Nd3MnPt5 (R-3)

The starting structure is that of Y3MnAu5 (R-3), with Y replaced by Nd, and Au replaced by Pt.

Method
VASP relaxed the atoms and the lattice in PBE, with PBE PAW potentials (Mn_pv, Nd_3, Pt), a 520 eV cutoff, Gaussian smearing of 0.1 eV and 4×4×4 k-points along the computed cell's own vectors. The spins are collinear and spin–orbit coupling is left out, so no moment has an orbital part. An atom's moment is the part within a sphere round it, so the atoms' moments needn't add up to the cell's. In a test, such moments on V to Ni lay typically 0.2 to 0.4 μB from measured ordered moments. In a test, a search of spin orders like the one below ended with antiparallel spins for three in four known antiferromagnets, and with parallel ones for seven in eight ferromagnets.

Computing times, on virtual CPUs of a shared server
Method | k-points | Work | Runs | Total CPU time
PBE (VASP) | 4×4×4 | 1 cell of 18 atoms, relaxed | 5 | 2.6 h
A total includes any relaxation, mostly from another method's geometry, and further runs for band edges, spin states, other properties or references, whose cells and meshes can differ.

The 4f electrons of Nd are frozen in the core, as in Nd³⁺, so no computed moment includes theirs. By Hund's rules the free ion has 3.27 μB, from spin and orbit together, and a crystal's field can lower that. The PBE formation energy is against the pure elements, each relaxed by the same method, and has no fitted corrections. In a test on known compounds, such values lay typically 0.05 eV per atom from measured enthalpies, and over 0.18 in one case of ten. It doesn't show whether the crystal is stable against other compounds.

Structure
The crystal is trigonal (R-3). Its 18-atom cell in JSON:
{"lattice_angstrom": [[4.2413, 2.4487, 6.0838], [-4.2413, 2.4487, 6.0838], [0.0, -4.8974, 6.0838]], "species": ["Mn", "Mn", "Nd", "Nd", "Nd", "Nd", "Nd", "Nd", "Pt", "Pt", "Pt", "Pt", "Pt", "Pt", "Pt", "Pt", "Pt", "Pt"], "fractional": [[0.6522, 0.6522, 0.6522], [0.3478, 0.3478, 0.3478], [0.8846, 0.1822, 0.6354], [0.6354, 0.8846, 0.1822], [0.1822, 0.6354, 0.8846], [0.1154, 0.8178, 0.3646], [0.3646, 0.1154, 0.8178], [0.8178, 0.3646, 0.1154], [0.0, 0.0, 0.0], [0.5, 0.5, 0.5], [0.7949, 0.7949, 0.7949], [0.2051, 0.2051, 0.2051], [0.9422, 0.5406, 0.3322], [0.3322, 0.9422, 0.5406], [0.5406, 0.3322, 0.9422], [0.0578, 0.4594, 0.6678], [0.6678, 0.0578, 0.4594], [0.4594, 0.6678, 0.0578]]}

Spin moments in μB, without the 4f electrons of Nd, in the same order of atoms:
PBE: 3.87 −3.87 0.00 0.00 0.00 0.00 0.00 0.00 0.00 0.00 0.02 −0.02 0.02 0.02 0.02 −0.02 −0.02 −0.02

Results
Property | Method and value
Net spin moment of the 18-atom cell, without the 4f electrons of Nd | PBE gives 0.00 μB
Formation energy | PBE gives −0.891 eV/atom
Volume | PBE gives 21.06 Å³ per atom

In PBE the state given has antiparallel spins that cancel, and no gap or one of under 0.1 eV. Its spins started with sizes of 4 μB on Mn. The crystal was first relaxed from a start with parallel spins, and one other pattern of signs was then tried at that geometry. That lay 46 meV per atom of Mn below the first state, so it was relaxed in its turn and is the one given. The first had parallel spins, with a net moment of 8.62 μB for this cell. An order that wasn't tried may lie lower. The relaxation kept the symmetry of the atoms and their starting spins. Any distortions of under 0.02 Å were then averaged out.